Cubic Mg4La4CdHg3In4 from first principles

Mg4La4CdHg3In4 was built from MgLaZnIn (F-43m) by replacing 25% of the Zn by Cd in an ordered pattern, then replacing Zn by Hg.

How was it computed?
Structure relaxed by r2SCAN in our DFT code. Relaxed separately: the hybrid HSE06 (our DFT code) and PBEsol (our DFT code).

Computing times, on virtual CPUs of a shared AMD EPYC server
Method | k-points | One run
r2SCAN (our DFT code) | 4×4×4 | 1.7 min on 1 CPU
r2SCAN (VASP) | 4×4×4 | not given
PBEsol (our DFT code) | 4×4×4 | 48 s on 1 CPU
r2SCAN+SOC (our DFT code) | 4×4×4 | 1.9 min on 4 CPUs
HSE06 (our DFT code) | 4×4×4 | 2.7 min on 8 CPUs
One run is the wall time to compute the 16-atom cell from scratch, at fixed geometry with those k-points, plus any analysis of its bands, orbitals and charges, which differs between methods.

Where are the atoms?
The crystal is cubic, P-43m (No. 215), with a = 7.486 Å. Its sites are Mg 4e (0.249, 0.249, 0.249); Cd 1a (0, 0, 0); Hg 3c (0, 1/2, 1/2); In 1b (1/2, 1/2, 1/2), 3d (0, 0, 1/2); La 4e (0.252, 0.252, 0.748).

What is known of its stability?
At 0 K, PBEsol finds no imaginary vibration at the zone centre.

What does the calculation predict?
Formation energy (eV/atom): r2SCAN gives −0.478, HSE06 gives −0.478, PBEsol gives −0.452
Volume per atom (Å³): r2SCAN gives 26.22, HSE06 gives 26.31, PBEsol gives 25.27
Bulk modulus (GPa): r2SCAN gives 52, HSE06 gives 50, PBEsol gives 55
Shear modulus (GPa): r2SCAN gives 14, HSE06 gives 14, PBEsol gives 16
Debye temperature from elasticity (K): r2SCAN gives 158, HSE06 gives 159, PBEsol gives 165
Highest TO phonon at Γ (cm⁻¹): HSE06 gives 175, PBEsol gives 180

It has no band gap in r2SCAN. It has none in HSE06 either. GAM in the program VASP disagrees on the formation energy, giving −0.241 eV/atom. The hybrid PBE0-1/3+SOC in our DFT code has no result, as it ends with partly filled bands, in which exact exchange at long range can trap a run. The hybrid PBE0-1/3 in the program VASP has no result, as it ends with partly filled bands, in which exact exchange at long range can trap a run.